Relaxed structures: BP

Films of BP with (10-10) faces were cut to different thicknesses. Each has the bulk's composition, and bare surfaces. The in-plane lattice was held at the bulk's, and all atoms relaxed.

The (10-10) surface of BP (P63mc), 8.3 Å film, relaxed in PBEsol (VASP):
12
Lattice="3.18 0 0 0 5.2753 0 0 0 19.4281" pbc="T T F"
P 1.59 3.333 6.492
B 1.59 5.127 6.836
P 0 0.714 7.381
B 0 2.663 7.386
P 0 3.32 9.249
B 0 0.01 9.268
P 1.59 0.683 10.179
B 1.59 2.647 10.161
B 1.59 0.025 12.042
P 1.59 3.352 12.047
B 0 2.489 12.592
P 0 0.695 12.936

The (10-10) surface of BP (P63mc), 11.0 Å film, relaxed in PBEsol (VASP):
16
Lattice="3.18 0 0 0 5.2753 0 0 0 22.1831" pbc="T T F"
P 1.59 3.328 6.497
B 1.59 5.121 6.833
P 0 0.708 7.381
B 0 2.659 7.391
B 0 0.001 9.265
P 0 3.313 9.25
P 1.59 0.681 10.169
B 1.59 2.652 10.173
B 1.59 0.014 12.01
P 1.59 3.319 12.014
P 0 0.675 12.933
B 0 2.639 12.919
B 0 0.022 14.792
P 0 3.346 14.802
B 1.59 2.484 15.35
P 1.59 0.69 15.686

The (10-10) surface of BP (P63mc), 13.8 Å film, relaxed in PBEsol (VASP):
20
Lattice="3.18 0 0 0 5.2753 0 0 0 24.938" pbc="T T F"
P 1.59 3.325 6.497
B 1.59 5.118 6.833
P 0 0.705 7.381
B 0 2.656 7.391
P 0 3.309 9.25
B 0 5.272 9.265
P 1.59 0.678 10.169
B 1.59 2.652 10.175
B 1.59 0.008 12.008
P 1.59 3.313 12.014
P 0 0.675 12.924
B 0 2.646 12.93
B 0 0.014 14.763
P 0 3.316 14.769
P 1.59 0.671 15.688
B 1.59 2.635 15.673
B 1.59 0.019 17.547
P 1.59 3.343 17.557
B 0 2.481 18.105
P 0 0.687 18.441

The (10-10) surface of BP (P63mc), 16.5 Å film, relaxed in PBEsol (VASP):
24
Lattice="3.18 0 0 0 5.2753 0 0 0 27.6929" pbc="T T F"
P 1.59 3.323 6.498
B 1.59 5.116 6.833
P 0 0.703 7.382
B 0 2.654 7.391
P 0 3.307 9.25
B 0 5.27 9.266
P 1.59 0.676 10.17
B 1.59 2.65 10.175
B 1.59 0.005 12.009
P 1.59 3.31 12.013
P 0 0.673 12.925
B 0 2.646 12.931
B 0 0.009 14.762
P 0 3.311 14.768
P 1.59 0.672 15.68
B 1.59 2.643 15.684
B 1.59 0.012 17.518
P 1.59 3.313 17.523
P 0 0.669 18.443
B 0 2.632 18.427
B 0 0.017 20.301
P 0 3.341 20.311
B 1.59 2.479 20.86
P 1.59 0.685 21.195
